Orthorhombic Pd2GeIn from first principles

This crystal was derived from Sn2GeSi (C222; itself made from Sn by substitution) by replacing Sn by Pd, then replacing Si by In.

How was it computed?
Structure relaxed by PBEsol in the program VASP. Also run on that structure: LAK (VASP). Relaxed separately: the machine-learned potential SevenNet-l3i5.

Computing times, on virtual CPUs of a shared Intel Xeon server
Method | k-points | One run
PBEsol (VASP) | 13×13×8 | 2.5 min on 1 CPU
LAK (VASP) | 13×13×8 | 16 min on 1 CPU
SevenNet-l3i5 | n/a | under 1 s on 1 CPU
One run is the wall time to compute the 4-atom cell from scratch, at fixed geometry with those k-points, plus any analysis of its bands, orbitals and charges, which differs between methods.

A machine-learned potential finds that this structure, once disturbed, distorts and gains at least 148 meV per atom. The Fermi velocity is from interpolated bands, which at times puts it 10 to 20% too low. The density of states is a broadened average over interpolated bands, and can be 20% or more from the value at the Fermi level itself.

What does the calculation predict?
Property | Method and value
Formation energy (eV/atom) | PBEsol gives −0.246, SevenNet-l3i5 gives −0.238
Volume per atom (Å³) | PBEsol gives 16.96, SevenNet-l3i5 gives 17.59
Density of states at E_F (states/eV per atom) | PBEsol gives 0.49, LAK gives 0.44
Mean Fermi velocity (10⁵ m/s) | PBEsol gives 5.8, LAK gives 6.4

It has no band gap in PBEsol.

What is known of its stability?
At 0 K, SevenNet-l3i5 finds it unstable, with imaginary vibration at the zone centre (down to 53i cm⁻¹).

Where are the atoms?
data_Pd2GeIn
_symmetry_space_group_name_H-M 'C222'
_symmetry_Int_Tables_number 21
_cell_length_a 2.987
_cell_length_b 8.576
_cell_length_c 5.295
_cell_angle_alpha 90
_cell_angle_beta 90
_cell_angle_gamma 90
loop_
_atom_site_label
_atom_site_fract_x
_atom_site_fract_y
_atom_site_fract_z
In1 0 0.5 0
Ge1 0 0 0.5
Pd1 0.25 0.25 0.7319